Crystal record: NiSb2O4 (P42/mbc)

The starting structure is Materials Project mp-21275.

Method
VASP relaxed the atoms and the lattice in PBE+U, with PBE PAW potentials (O, Ni_pv, Sb), a 520 eV cutoff, Gaussian smearing of 0.05 eV, U = 6.2 eV on Ni d and 3×3×4 k-points along the computed cell's own vectors. r2SCAN was run once at that geometry, with no U, from the same starting spins. The spins are collinear and spin–orbit coupling is left out, so no moment has an orbital part. An atom's moment is the part within a sphere round it, so the atoms' moments needn't add up to the cell's. In a test, such moments on V to Ni lay typically 0.2 to 0.4 μB from measured ordered moments. In a test, a search of spin orders like the one below ended with antiparallel spins for three in four known antiferromagnets, and with parallel ones for seven in eight ferromagnets.

Computing times, on virtual CPUs of a shared Intel Xeon server
Method | k-points | Work | Runs | Total CPU time
PBE+U (VASP) | 3×3×4 | 1 cell of 28 atoms, relaxed | 8 | 2.6 h
r2SCAN (VASP) | 3×3×4 | 1 cell of 28 atoms, fixed geometry | 1 | 72 min
A total includes any relaxation, mostly from another method's geometry, and further runs for band edges, spin states, other properties or references, whose cells and meshes can differ.

The PBE+U formation energy is against the pure elements, each relaxed by the same method but with no U on Ni. It includes the fitted corrections of Wang et al. (2021) that the Materials Project uses: −0.687 eV for each O and −2.541 eV for each Ni. In a test on known compounds, such values lay typically 0.05 eV per atom from measured enthalpies, and over 0.18 in one case of ten. It doesn't show whether the crystal is stable against other compounds.

Structure
The crystal is tetragonal (P42/mbc). Its 28-atom cell in POSCAR format:
NiSb2O4
1.0
8.4985 0 0
0 8.4985 0
0 0 6.0583
O Ni Sb
16 4 8
Direct
0.8636 0.4025 0.5
0.1364 0.5975 0.5
0.4025 0.1364 0
0.5975 0.8636 0
0.9025 0.3636 0
0.6364 0.9025 0.5
0.3636 0.0975 0.5
0.0975 0.6364 0
0.6767 0.1767 0.75
0.8233 0.6767 0.25
0.1767 0.3233 0.25
0.3233 0.8233 0.75
0.6767 0.1767 0.25
0.8233 0.6767 0.75
0.1767 0.3233 0.75
0.3233 0.8233 0.25
0.5 0 0.75
0.5 0 0.25
0 0.5 0.25
0 0.5 0.75
0.8273 0.8352 0
0.1648 0.8273 0.5
0.8352 0.1727 0.5
0.1727 0.1648 0
0.6727 0.3352 0
0.3273 0.6648 0
0.6648 0.6727 0.5
0.3352 0.3273 0.5

Spin moments in μB, in the same order of atoms:
PBE+U: −0.05 −0.05 0.05 0.05 −0.05 0.05 0.05 −0.05 0.02 −0.02 −0.02 0.02 0.02 −0.02 −0.02 0.02 1.79 1.79 −1.79 −1.79 0.00 0.00 0.00 0.00 0.00 0.00 0.00 0.00
r2SCAN: −0.08 −0.08 0.08 0.08 −0.08 0.08 0.08 −0.08 0.02 −0.02 −0.02 0.02 0.02 −0.02 −0.02 0.02 1.68 1.68 −1.68 −1.68 0.00 0.00 0.00 0.00 0.00 0.00 0.00 0.00

Results
Net spin moment of the 28-atom cell: PBE+U gives 0.00 μB, r2SCAN gives 0.00 μB
Formation energy: PBE+U gives −1.633 eV/atom
Volume: PBE+U gives 15.63 Å³ per atom

In PBE+U the state given has antiparallel spins that cancel, and a gap at the computed k-points. Its spins started with sizes of 3 μB on Ni. The crystal was first relaxed from a start with parallel spins, and two other patterns of signs were then tried at that geometry. The lower lay 4 meV per atom of Ni below the first state, so it was relaxed in its turn and is the one given. The first had parallel spins, with a net moment of 8.00 μB for this cell. So small a difference leaves the true order open. The relaxation kept the symmetry of the atoms and their starting spins. Any distortions of under 0.02 Å were then averaged out.

Experiment
The measured lattice constant a is 8.372 Å (Gavarri, 1982), while PBE+U gives 8.499 Å. The measured lattice constant c is 5.908 Å (Gavarri, 1982), while PBE+U gives 6.058 Å.